Relaxed structures: PdAg2

One point defect at a time was put into PdAg2: Ag vacancy (site 1 of 2); Ag vacancy (site 2 of 2). The perfect cell has 36 atoms. Its lattice was held, and the atoms relaxed.

PdAg2 (Pnma), relaxed in r2SCAN:
{"group": "Pnma", "cell": {"a": 7.745, "b": 2.804, "c": 9.188}, "sites": [["Ag", "4c", 0.0799, 0.25, 0.6561], ["Ag", "4c", 0.2379, 0.25, 0.3836], ["Pd", "4c", 0.0959, 0.25, 0.108]]}

PdAg2 (Pnma), relaxed in PBEsol:
{"group": "Pnma", "cell": {"a": 7.696, "b": 2.768, "c": 9.056}, "sites": [["Ag", "4c", 0.077, 0.25, 0.6519], ["Ag", "4c", 0.2409, 0.25, 0.3809], ["Pd", "4c", 0.0962, 0.25, 0.1075]]}

A neutral Ag vacancy (site 1 of 2) in PdAg2 (Pnma), 36-atom cell, relaxed in r2SCAN:
35
Lattice="7.7449 0 0 0 8.4122 0 0 0 9.1883" pbc="T T T"
Pd 7.049 2.106 1.002
Ag 2.077 4.907 1.048
Pd 7.009 4.907 0.982
Pd 7.049 7.708 1.002
Ag 2.099 2.086 1.067
Ag 2.099 7.728 1.067
Ag 4.521 3.438 1.453
Ag 4.521 6.377 1.453
Ag 0.633 0.701 3.136
Ag 0.636 3.503 3.123
Ag 0.636 6.311 3.123
Ag 5.894 2.078 3.503
Ag 5.917 4.907 3.517
Ag 5.894 7.736 3.503
Pd 3.133 2.093 3.617
Pd 3.143 4.907 3.588
Pd 3.133 7.722 3.617
Pd 4.611 0.701 5.608
Ag 1.812 3.509 5.641
Pd 4.609 3.504 5.574
Ag 1.812 6.306 5.641
Pd 4.609 6.31 5.574
Ag 1.807 0.701 5.661
Ag 7.106 4.907 6.049
Ag 7.086 2.094 6.066
Ag 7.086 7.72 6.066
Ag 3.229 2.108 7.719
Ag 3.248 4.907 7.717
Ag 3.229 7.707 7.719
Ag 5.699 3.495 8.132
Ag 5.699 6.319 8.132
Pd 0.723 0.701 8.214
Pd 0.744 3.5 8.198
Pd 0.744 6.314 8.198
Ag 5.631 0.701 8.264

A neutral Ag vacancy (site 1 of 2) in PdAg2 (Pnma), 36-atom cell, relaxed in PBEsol:
35
Lattice="7.6958 0 0 0 8.3055 0 0 0 9.0563" pbc="T T T"
Pd 7.001 2.08 0.984
Pd 6.962 4.845 0.962
Pd 7.001 7.61 0.984
Ag 2.06 2.061 1.072
Ag 2.036 4.845 1.057
Ag 2.06 7.629 1.072
Ag 4.47 3.393 1.391
Ag 4.47 6.296 1.391
Ag 0.606 0.692 3.128
Ag 0.608 3.459 3.118
Ag 0.608 6.231 3.118
Ag 5.834 2.055 3.432
Ag 5.853 4.845 3.44
Ag 5.834 7.634 3.432
Pd 3.118 4.845 3.541
Pd 3.109 2.066 3.569
Pd 3.109 7.623 3.569
Pd 4.586 0.692 5.523
Pd 4.582 3.46 5.49
Pd 4.582 6.23 5.49
Ag 1.82 0.692 5.602
Ag 1.826 3.465 5.584
Ag 1.826 6.225 5.584
Ag 7.065 2.068 5.937
Ag 7.083 4.845 5.919
Ag 7.065 7.622 5.937
Ag 3.227 2.082 7.641
Ag 3.251 4.845 7.648
Ag 3.227 7.608 7.641
Ag 5.689 3.451 7.989
Ag 5.689 6.239 7.989
Pd 0.718 0.692 8.098
Ag 5.616 0.692 8.118
Pd 0.742 3.456 8.084
Pd 0.742 6.234 8.084

A neutral Ag vacancy (site 2 of 2) in PdAg2 (Pnma), 36-atom cell, relaxed in r2SCAN:
35
Lattice="7.7449 0 0 0 8.4122 0 0 0 9.1883" pbc="T T T"
Pd 7.018 2.086 0.986
Pd 6.986 4.907 0.975
Pd 7.018 7.728 0.986
Ag 2.05 2.095 1.067
Ag 2.034 4.907 1.061
Ag 2.05 7.72 1.067
Ag 4.559 0.701 1.182
Ag 4.497 3.498 1.452
Ag 4.497 6.316 1.452
Ag 0.623 3.502 3.14
Ag 0.623 6.313 3.14
Ag 0.624 0.701 3.166
Ag 5.895 2.087 3.516
Ag 5.915 4.907 3.54
Ag 5.895 7.727 3.516
Pd 3.14 2.087 3.606
Pd 3.129 4.907 3.605
Pd 3.14 7.728 3.606
Pd 4.63 0.701 5.633
Pd 4.609 3.499 5.593
Pd 4.609 6.315 5.593
Ag 1.831 0.701 5.686
Ag 1.825 3.5 5.664
Ag 1.825 6.315 5.664
Ag 7.086 2.084 6.076
Ag 7.095 4.907 6.086
Ag 7.086 7.73 6.076
Ag 3.279 4.907 7.75
Ag 3.274 2.083 7.761
Ag 3.274 7.731 7.761
Ag 5.706 3.407 8.137
Ag 5.706 6.407 8.137
Pd 0.679 0.701 8.208
Pd 0.737 3.498 8.2
Pd 0.737 6.316 8.2

A neutral Ag vacancy (site 2 of 2) in PdAg2 (Pnma), 36-atom cell, relaxed in PBEsol:
35
Lattice="7.6958 0 0 0 8.3055 0 0 0 9.0563" pbc="T T T"
Pd 6.934 4.845 0.95
Pd 6.965 2.059 0.967
Pd 6.965 7.63 0.967
Ag 4.508 0.692 1.145
Ag 2.009 2.068 1.076
Ag 1.992 4.845 1.07
Ag 2.009 7.622 1.076
Ag 4.444 3.454 1.386
Ag 4.444 6.235 1.386
Ag 0.596 3.457 3.135
Ag 0.596 6.233 3.135
Ag 0.597 0.692 3.166
Ag 5.831 2.063 3.442
Ag 5.831 7.627 3.442
Ag 5.853 4.845 3.46
Pd 3.118 2.059 3.561
Pd 3.108 4.845 3.554
Pd 3.118 7.63 3.561
Pd 4.585 3.457 5.506
Pd 4.585 6.233 5.506
Ag 1.855 0.692 5.631
Pd 4.621 0.692 5.57
Ag 1.844 3.457 5.605
Ag 1.844 6.232 5.605
Ag 7.079 2.062 5.932
Ag 7.079 7.628 5.932
Ag 7.076 4.845 5.956
Ag 3.269 2.06 7.688
Ag 3.287 4.845 7.681
Ag 3.269 7.63 7.688
Ag 5.697 3.351 7.988
Ag 5.697 6.338 7.988
Pd 0.66 0.692 8.091
Pd 0.735 3.453 8.086
Pd 0.735 6.236 8.086
